Monoclinic TaWMoSi6 from first principles

The starting structure is that of WSi2 (I4/mmm), with 1/3 of the W replaced by Mo and 1/3 of the W replaced by Ta in one ordered arrangement.

Method
We optimised the atoms and lattice with plane-wave PBEsol in GPAW, keeping the symmetry. For comparison we relaxed it with the machine-learned potential SevenNet-0.

Computing times, on virtual CPUs of a shared server
Method | k-points | One run
PBEsol (GPAW) | 11×11×4 | 2.7 min on 8 CPUs
r2SCAN (VASP) | 11×11×4 | not given
SevenNet-0 | n/a | under 1 s on 1 CPU
One run is the wall time to compute the 9-atom cell from scratch, at fixed geometry with those k-points, plus any analysis of its bands, orbitals and charges, which differs between methods.

The density of states is a broadened average over interpolated bands, and can be 20% or more from the value at the Fermi level itself. The k-mesh alone can make changes of about 3% in the density of states, so its trend here is hardly resolved.

Properties
Property | PBEsol | SevenNet-0
Formation energy (eV/atom) | −0.511 | −0.460
Volume per atom (Å³) | 13.72 | 14.05
Bulk modulus (GPa) | n/a | 200
Density of states at E_F (states/eV per atom) | 0.25 | n/a

It has no band gap in PBEsol, and the states at the Fermi level are mainly Ta d, Mo d and W d.

Stability
At 0 K, SevenNet-0 finds no imaginary vibration in a supercell of 36 atoms.

Structure
The crystal is monoclinic, Cm (No. 8), with a = 8.567 Å, b = 3.207 Å, c = 9.699 Å, β = 112.1°. Its sites are Si 2a (0.334, 0, 0.115), 2a (0.666, 0, 0.225), 2a (0.334, 0, 0.446), 2a (0.666, 0, 0.556), 2a (0.334, 0, 0.774), 2a (0.666, 0, 0.884); Mo 2a (0.999, 0, 0.663); Ta 2a (0.000, 0, 0.000); W 2a (0.001, 0, 0.336).